Relaxed structures: FeWO4Cl

Sheets with different numbers of (001) layers were taken from layered FeWO4Cl, stacked as in the bulk. Each sheet stands free in vacuum, and its atoms and in-plane lattice relaxed.

FeWO4Cl (P4/nmm), spin-polarized, not the ground state, relaxed in r2SCAN+rVV10:
{"group": "P4/nmm", "origin": 2, "cell": {"a": 6.671, "c": 5.261}, "sites": [["Cl", "2c", 0.25, 0.25, 0.2998], ["Fe", "2c", 0.25, 0.25, 0.7215], ["O", "8i", 0.0356, 0.75, 0.1994], ["W", "2a", 0.25, 0.75, 0]]}

FeWO4Cl (P4/nmm), spin-polarized, not the ground state, relaxed in rVV10:
{"group": "P4/nmm", "origin": 2, "cell": {"a": 6.744, "c": 5.361}, "sites": [["Cl", "2c", 0.25, 0.25, 0.3034], ["Fe", "2c", 0.25, 0.25, 0.718], ["O", "8i", 0.0353, 0.75, 0.1987], ["W", "2a", 0.25, 0.75, 0]]}

A sheet of FeWO4Cl (P4/nmm), 1 layer, spin-polarized, not the ground state, relaxed in r2SCAN+rVV10:
14
Lattice="6.6733 0 0 0 6.6733 0 0 0 20.4686" pbc="T T F"
Cl 0 3.337 6.499
Fe 0 3.337 8.64
O 0 1.447 9.212
O 1.89 3.337 9.212
O 4.783 3.337 9.212
O 0 5.227 9.212
W 0 0 10.234
W 3.337 3.337 10.234
O 1.447 0 11.257
O 5.227 0 11.257
O 3.337 1.89 11.257
O 3.337 4.783 11.257
Fe 3.337 0 11.828
Cl 3.337 0 13.97

A sheet of FeWO4Cl (P4/nmm), 1 layer, spin-polarized, not the ground state, relaxed in rVV10:
14
Lattice="6.7596 0 0 0 6.7596 0 0 0 20.4686" pbc="T T F"
Cl 0 3.38 6.47
Fe 0 3.38 8.629
O 0 1.464 9.194
O 1.916 3.38 9.194
O 4.843 3.38 9.194
O 0 5.296 9.194
W 0 0 10.234
W 3.38 3.38 10.234
O 1.464 0 11.274
O 5.296 0 11.274
O 3.38 1.916 11.274
O 3.38 4.843 11.274
Fe 3.38 0 11.839
Cl 3.38 0 13.998

A sheet of FeWO4Cl (P4/nmm), 2 layers, spin-polarized, not the ground state, relaxed in r2SCAN+rVV10:
28
Lattice="6.6683 0 0 0 6.6683 0 0 0 25.8289" pbc="T T F"
Cl 0 3.334 6.521
Fe 0 3.334 8.664
O 0 1.423 9.184
O 1.911 3.334 9.184
O 4.757 3.334 9.184
O 0 5.245 9.184
W 0 0 10.232
W 3.334 3.334 10.232
O 1.455 0 11.253
O 5.213 0 11.253
O 3.334 1.879 11.253
O 3.334 4.789 11.253
Fe 3.334 0 11.76
Cl 0 3.334 11.866
Cl 3.334 0 13.963
Fe 0 3.334 14.069
O 0 1.455 14.576
O 1.879 3.334 14.576
O 4.789 3.334 14.576
O 0 5.213 14.576
W 0 0 15.597
W 3.334 3.334 15.597
O 1.423 0 16.645
O 5.245 0 16.645
O 3.334 1.911 16.645
O 3.334 4.757 16.645
Fe 3.334 0 17.165
Cl 3.334 0 19.308

A sheet of FeWO4Cl (P4/nmm), 2 layers, spin-polarized, not the ground state, relaxed in rVV10:
28
Lattice="6.7503 0 0 0 6.7503 0 0 0 25.8289" pbc="T T F"
Cl 0 3.375 6.449
Fe 0 3.375 8.61
O 0 1.442 9.135
O 1.933 3.375 9.135
O 4.817 3.375 9.135
O 0 5.308 9.135
W 0 0 10.199
W 3.375 3.375 10.199
O 1.471 0 11.237
O 5.279 0 11.237
O 3.375 1.904 11.237
O 3.375 4.846 11.237
Fe 3.375 0 11.747
Cl 0 3.375 11.869
Cl 3.375 0 13.96
Fe 0 3.375 14.082
O 0 1.471 14.592
O 1.904 3.375 14.592
O 4.846 3.375 14.592
O 0 5.279 14.592
W 0 0 15.63
W 3.375 3.375 15.63
O 1.442 0 16.694
O 5.308 0 16.694
O 3.375 1.933 16.694
O 3.375 4.817 16.694
Fe 3.375 0 17.219
Cl 3.375 0 19.38
